Relaxed structures: Sr3SiO

The amount of P in Sr3SiO was varied, by putting it in place of one O atom in cells of 40 and 20 atoms. In each cell the atoms and the lattice relaxed.

P substituting for O in Sr3SiO (Pnma), 12.5% P, relaxed in r2SCAN:
40
Lattice="-7.2564 0.0084 7.2079 7.2744 -0.0164 7.2263 -0.0172 10.2394 -0.0057" pbc="T T T"
O 0 0 0
P -0.009 5.12 -0.003
Sr 0.152 7.831 0.697
Sr -1.669 0.427 1.977
Sr -1.584 4.599 2.256
O -3.628 0.004 3.604
O 3.637 -0.008 3.613
O -3.637 5.124 3.601
O 3.629 5.112 3.61
Si 0.239 2.443 3.704
Si -0.209 7.718 3.831
Sr -3.879 2.552 4.037
Sr 3.651 2.526 4.086
Sr 1.496 5.359 5.119
Sr 1.631 9.983 5.249
Sr 5.235 9.783 5.597
Sr -1.964 10.059 5.567
Sr -2.102 5.361 5.721
Sr 4.989 5.592 5.659
Sr 0.004 2.541 6.934
O 0.009 -0.004 7.217
Si -3.324 2.472 7.231
O 0 5.116 7.214
Si -3.727 7.767 7.164
Si 3.324 7.76 7.197
Si 3.727 2.464 7.264
Sr -0.003 7.69 7.495
Sr 2.102 4.87 8.707
Sr -5.234 0.449 8.832
Sr -4.988 4.64 8.769
Sr 1.965 0.172 8.862
Sr -1.63 0.248 9.179
Sr -1.496 4.872 9.309
Sr -3.65 7.705 10.342
Sr 3.88 7.679 10.392
Si 0.209 2.513 10.598
Si -0.238 7.788 10.725
Sr 1.585 5.632 12.173
Sr 1.669 9.805 12.452
Sr -0.152 2.401 13.732

P substituting for O in Sr3SiO (Pnma), 12.5% P, relaxed in PBEsol:
40
Lattice="-7.1869 0.0108 7.1205 7.2079 -0.0178 7.1418 -0.02 10.1401 -0.005" pbc="T T T"
O 0 0 0
P -0.01 5.07 -0.002
Sr 0.153 7.756 0.699
Sr -1.643 0.43 1.964
Sr -1.564 4.543 2.24
O -3.593 0.005 3.56
O 3.604 -0.009 3.571
Si 0.26 2.415 3.65
O -3.603 5.075 3.558
O 3.594 5.061 3.568
Si -0.226 7.642 3.799
Sr -3.845 2.53 3.999
Sr 3.608 2.5 4.044
Sr 1.478 5.316 5.051
Sr 1.606 9.876 5.175
Sr 5.176 9.685 5.543
Sr -1.958 9.954 5.51
Sr 4.933 5.538 5.603
Sr -2.089 5.321 5.66
Sr 0.003 2.519 6.839
O 0.011 -0.004 7.131
O 0.001 5.067 7.129
Si -3.708 7.693 7.071
Si 3.271 7.683 7.103
Si -3.27 2.45 7.154
Si 3.709 2.44 7.187
Sr -0.002 7.614 7.419
Sr 2.09 4.812 8.597
Sr 1.959 0.179 8.747
Sr -5.175 0.449 8.714
Sr -4.932 4.595 8.655
Sr -1.605 0.257 9.082
Sr -1.477 4.817 9.206
Sr -3.607 7.633 10.213
Sr 3.846 7.603 10.258
Si 0.227 2.491 10.459
Si -0.259 7.718 10.607
Sr 1.565 5.59 12.017
Sr 1.644 9.703 12.294
Sr -0.152 2.377 13.558

P substituting for O in Sr3SiO (Pnma), 25% P, spin-polarized, relaxed in r2SCAN:
20
Lattice="-0.0047 -0.0065 7.2541 7.4085 -0.0236 -0.0047 -0.0323 10.4631 -0.0093" pbc="T T T"
O 0 0 0
Si 3.986 2.425 0.044
P -0.016 5.232 -0.005
Sr 0.092 8.014 0.555
Sr 2.37 4.74 1.481
Sr 2.079 0.338 1.597
Sr 5.766 0.359 2.032
Sr 5.879 4.738 2.359
Sr 3.838 7.893 3.094
Si 0.34 2.457 3.524
O 3.702 -0.015 3.625
O 3.686 5.217 3.62
Si 7.031 7.976 3.716
Sr 3.533 2.541 4.147
Sr 1.493 5.695 4.881
Sr 1.605 10.074 5.208
Sr 5.293 10.095 5.643
Sr 5.001 5.693 5.759
Sr 7.28 2.419 6.685
Si 3.385 8.008 7.196

P substituting for O in Sr3SiO (Pnma), 25% P, spin-polarized, relaxed in PBEsol:
20
Lattice="-0.0044 -0.0069 7.1645 7.3325 -0.0297 -0.0045 -0.0409 10.3545 -0.0099" pbc="T T T"
O 0 0 0
Si 3.955 2.393 0.047
P -0.02 5.177 -0.005
Sr 0.076 7.932 0.553
Sr 2.348 4.685 1.456
Sr 2.056 0.331 1.577
Sr 5.702 0.353 2.009
Sr 5.816 4.676 2.338
Sr 3.792 7.805 3.053
Si 0.342 2.429 3.47
O 3.664 -0.018 3.58
O 3.644 5.159 3.575
Si 6.945 7.889 3.681
Sr 3.495 2.513 4.098
Sr 1.471 5.642 4.812
Sr 1.585 9.965 5.142
Sr 5.231 9.987 5.573
Sr 4.939 5.633 5.694
Sr 7.212 2.386 6.597
Si 3.333 7.925 7.103
